Relaxed structures: InSb3Te6

Sheets with different numbers of (001) layers were taken from layered InSb3Te6, stacked as in the bulk. Indices refer to the conventional cell of the ordered crystal (Pm). Each sheet stands free in vacuum, and its atoms and in-plane lattice relaxed.

A sheet of InSb3Te6 (Pm), 1 layer, relaxed in PBE+D3(BJ) (VASP):
10
Lattice="7.296 0 0 0 4.2496 0 0 0 20.3485" pbc="T T F"
Te 6.061 2.125 6.509
Te 2.388 0 6.57
Sb 4.83 0 8.169
In 1.194 2.125 8.18
Te 0.056 0 10.12
Te 3.61 2.125 10.158
Sb 2.445 0 12.121
Sb 6.102 2.125 12.118
Te 4.919 0 13.834
Te 1.225 2.125 13.859

A sheet of InSb3Te6 (Pm), 2 layers, relaxed in PBE+D3(BJ) (VASP):
20
Lattice="7.3167 0 0 0 4.2653 0 0 0 30.2962" pbc="T T F"
Te 6.078 2.133 6.513
Te 2.408 0 6.587
Sb 4.857 0 8.179
In 1.198 2.133 8.178
Te 0.079 0 10.118
Te 3.654 2.133 10.169
Sb 2.473 0 12.121
Sb 6.145 2.133 12.101
Te 4.955 0 13.827
Te 1.264 2.133 13.865
Te 3.801 2.133 16.445
Te 0.118 0 16.524
Sb 2.567 0 18.115
In 6.233 2.133 18.152
Te 5.098 0 20.067
Te 1.368 2.133 20.102
Sb 0.18 0 22.051
Sb 3.847 2.133 22.078
Te 2.661 0 23.772
Te 6.29 2.133 23.79
